Relaxed structures: SrAuZn2Ga

One point defect at a time was put into SrAuZn2Ga: Zn vacancy; Au-on-Zn antisite; Ga interstitial. The perfect cell has 25 atoms. Its lattice was held, and the atoms relaxed.

A neutral Zn vacancy in SrAuZn2Ga (I4mm), 25-atom cell, relaxed in r2SCAN:
24
Lattice="6.6097 2.2032 -5.3358 2.2032 -6.6097 -5.3358 -6.6097 -2.2032 -5.3358" pbc="T T T"
Zn 0 -6.61 -13.391
Zn 2.024 -4.502 -13.335
Au -2.079 -6.609 -11.682
Au 2.079 -6.61 -11.682
Sr 4.439 -4.372 -10.901
Sr -0.007 -4.413 -10.486
Ga 6.611 -2.296 -9.533
Ga -2.205 -2.111 -9.533
Ga 2.203 -2.203 -9.332
Ga -2.248 -6.554 -9.105
Zn 4.475 -2.432 -8.106
Zn -0.069 -1.975 -8.106
Zn 2.447 -4.383 -8.02
Zn -2.235 -4.203 -8.041
Zn 1.959 -0.023 -8.02
Au 0.082 -4.284 -6.796
Au 4.324 -0.122 -6.796
Au -4.406 -4.406 -6.598
Sr 2.203 -2.203 -5.344
Sr -2.196 -2.197 -5.15
Ga 0.045 -0.056 -3.769
Zn 0.032 -2.407 -2.706
Zn 2.382 0.096 -2.663
Sr -0.033 -0.034 -0.229

A neutral Zn vacancy in SrAuZn2Ga (I4mm), 25-atom cell, relaxed in PBEsol:
24
Lattice="6.5525 2.1842 -5.3065 2.1842 -6.5525 -5.3065 -6.5525 -2.1842 -5.3065" pbc="T T T"
Zn 0 -6.552 -13.317
Zn 2.01 -4.479 -13.249
Au 2.03 -6.559 -11.582
Au -2.03 -6.546 -11.582
Sr 4.387 -4.326 -10.846
Sr -0.003 -4.346 -10.428
Ga 6.577 -2.296 -9.537
Ga 2.184 -2.184 -9.277
Ga -2.178 -6.479 -9.024
Zn 2.48 -4.347 -7.961
Zn -2.211 -4.12 -7.993
Zn 4.473 -2.41 -8.049
Zn -0.105 -1.959 -8.049
Zn 1.888 -0.021 -7.961
Au 0.11 -4.279 -6.806
Au 4.258 -0.089 -6.806
Au -4.368 -4.368 -6.566
Sr 2.184 -2.184 -5.321
Sr -2.181 -2.206 -5.121
Ga 4.344 0.112 -4.23
Ga -0.006 -0.073 -3.718
Zn 0.027 -2.433 -2.686
Zn 2.358 0.111 -2.636
Sr -0.019 -0.043 -0.233

A neutral Au-on-Zn antisite in SrAuZn2Ga (I4mm), 25-atom cell, relaxed in r2SCAN:
25
Lattice="6.6097 2.2032 -5.3358 2.2032 -6.6097 -5.3358 -6.6097 -2.2032 -5.3358" pbc="T T T"
Zn 0 -6.61 -13.357
Zn 2.086 -4.507 -13.348
Sr 4.432 -4.408 -10.78
Sr -0.009 -4.411 -10.638
Ga 2.203 -2.203 -9.463
Ga -2.141 -2.181 -9.354
Ga 6.548 -2.225 -9.354
Ga -2.311 -6.636 -9.247
Au 0 -6.61 -8.153
Zn 4.349 -2.307 -8.075
Zn 0.058 -2.1 -8.075
Zn -2.136 -4.369 -8.025
Zn 2.282 -4.315 -8.039
Zn 2.125 -0.092 -8.039
Au -4.406 -4.406 -6.702
Au 0.062 -4.258 -6.578
Au 4.344 -0.149 -6.578
Au 4.425 -4.392 -6.477
Au -0.018 -0.015 -6.477
Sr 2.178 -6.608 -5.444
Sr -2.195 -2.199 -5.302
Sr 2.203 -2.203 -5.238
Ga 0.108 0.026 -3.911
Zn -0.068 -2.241 -2.689
Zn 2.321 0.1 -2.677

A neutral Au-on-Zn antisite in SrAuZn2Ga (I4mm), 25-atom cell, relaxed in PBEsol:
25
Lattice="6.5525 2.1842 -5.3065 2.1842 -6.5525 -5.3065 -6.5525 -2.1842 -5.3065" pbc="T T T"
Zn 0 -6.552 -13.27
Zn 2.07 -4.479 -13.268
Sr 4.393 -4.371 -10.717
Sr -0.006 -4.373 -10.584
Ga 2.184 -2.184 -9.455
Ga -2.115 -2.164 -9.307
Ga 6.483 -2.204 -9.307
Ga -2.288 -6.588 -9.214
Ga 2.288 -6.517 -9.214
Au 0 -6.552 -8.088
Zn -2.093 -4.344 -7.975
Zn 2.252 -4.267 -7.991
Zn 4.295 -2.271 -8.025
Zn 0.073 -2.097 -8.025
Zn 2.116 -0.101 -7.991
Au -4.368 -4.368 -6.696
Au 0.071 -4.229 -6.527
Au 4.297 -0.139 -6.527
Au 4.381 -4.342 -6.443
Au -0.013 -0.027 -6.443
Sr 2.16 -6.549 -5.41
Sr -2.178 -2.179 -5.278
Sr 2.184 -2.184 -5.19
Zn -0.092 -2.209 -2.669
Zn 2.299 0.111 -2.655

A neutral Ga interstitial in SrAuZn2Ga (I4mm), 25-atom cell, relaxed in r2SCAN:
26
Lattice="6.6097 2.2032 -5.3358 2.2032 -6.6097 -5.3358 -6.6097 -2.2032 -5.3358" pbc="T T T"
Zn 0.036 -6.7 -13.642
Zn 2.294 -4.373 -13.642
Ga 0 -4.406 -12.646
Au 2.088 -6.393 -11.936
Au 1.986 -2.319 -11.938
Sr 4.423 -4.43 -10.827
Sr 0 -4.406 -9.908
Ga -2.156 -6.637 -9.396
Ga 2.231 -6.561 -9.392
Ga -2.231 -2.252 -9.392
Ga 2.156 -2.176 -9.396
Zn 4.316 -2.236 -8.306
Zn 2.203 0 -8.059
Zn 0.006 -6.901 -8.043
Zn -2.493 -4.415 -8.042
Zn 2.493 -4.398 -8.042
Zn -0.006 -1.912 -8.043
Au 0 -4.406 -6.923
Au 4.623 -4.291 -6.602
Au 4.522 -0.217 -6.601
Sr 2.225 -6.594 -5.493
Sr -2.225 -2.219 -5.493
Sr 2.187 -2.18 -5.491
Ga 0 -4.406 -4.442
Zn -0.036 -2.113 -2.97
Zn 2.203 0 -2.722

A neutral Ga interstitial in SrAuZn2Ga (I4mm), 25-atom cell, relaxed in PBEsol:
26
Lattice="6.5525 2.1842 -5.3065 2.1842 -6.5525 -5.3065 -6.5525 -2.1842 -5.3065" pbc="T T T"
Zn 0.035 -6.651 -13.589
Zn 2.28 -4.316 -13.588
Ga 0 -4.368 -12.546
Au 2.046 -6.303 -11.883
Au 1.94 -2.313 -11.872
Sr 4.387 -4.39 -10.772
Sr 0 -4.368 -9.832
Ga -2.115 -6.586 -9.355
Ga 2.222 -6.486 -9.368
Ga -2.222 -2.251 -9.368
Ga 2.115 -2.15 -9.355
Zn 4.273 -2.236 -8.282
Zn 0.023 -6.84 -7.976
Zn -2.474 -4.379 -7.977
Zn 2.474 -4.357 -7.977
Zn -0.023 -1.897 -7.976
Zn 2.184 0 -7.99
Au 0 -4.368 -6.888
Au 4.612 -4.239 -6.565
Au 4.506 -0.25 -6.577
Sr 2.208 -6.534 -5.455
Sr -2.208 -2.203 -5.455
Sr 2.166 -2.163 -5.465
Ga 0 -4.368 -4.418
Zn -0.035 -2.085 -2.976
Zn 2.184 0 -2.687
